Relaxed structures: Mg2Zn3Se4Te

In Mg2Zn3Se4Te, a fraction x of the Zn atoms was replaced by Cd. Every composition used one cell of 20 atoms with 6 of these sites, and the atoms and the lattice relaxed.

Mg2Zn3Se4Te (Cm), relaxed in PBEsol (VASP):
{"group": "Cm", "cell": {"a": 7.123, "b": 4.121, "c": 17.228, "beta": 97.87}, "sites": [["Mg", "2a", 0.3065, 0.5, 0.419], ["Mg", "2a", 0.395, 0, 0.1833], ["Se", "2a", 0.0439, 0, 0.1305], ["Se", "2a", 0.1485, 0.5, 0.9436], ["Se", "2a", 0.2521, 0, 0.7569], ["Se", "2a", 0.3554, 0.5, 0.5695], ["Te", "2a", 0.4484, 0, 0.3453], ["Zn", "2a", 0.1001, 0.5, 0.8005], ["Zn", "2a", 0.2034, 0, 0.6139], ["Zn", "2a", 0.4967, 0.5, 0.9875]]}

Mg2Cd3Se4Te (Cm), relaxed in PBEsol (VASP):
{"group": "Cm", "cell": {"a": 7.498, "b": 4.337, "c": 17.86, "beta": 97.98}, "sites": [["Cd", "2a", 0.1, 0.5, 0.8003], ["Cd", "2a", 0.2009, 0, 0.6027], ["Cd", "2a", 0.4995, 0.5, 0.9986], ["Mg", "2a", 0.303, 0.5, 0.4087], ["Mg", "2a", 0.3967, 0, 0.1896], ["Se", "2a", 0.0494, 0, 0.148], ["Se", "2a", 0.1497, 0.5, 0.9495], ["Se", "2a", 0.2505, 0, 0.7518], ["Se", "2a", 0.3512, 0.5, 0.5538], ["Te", "2a", 0.449, 0, 0.347]]}
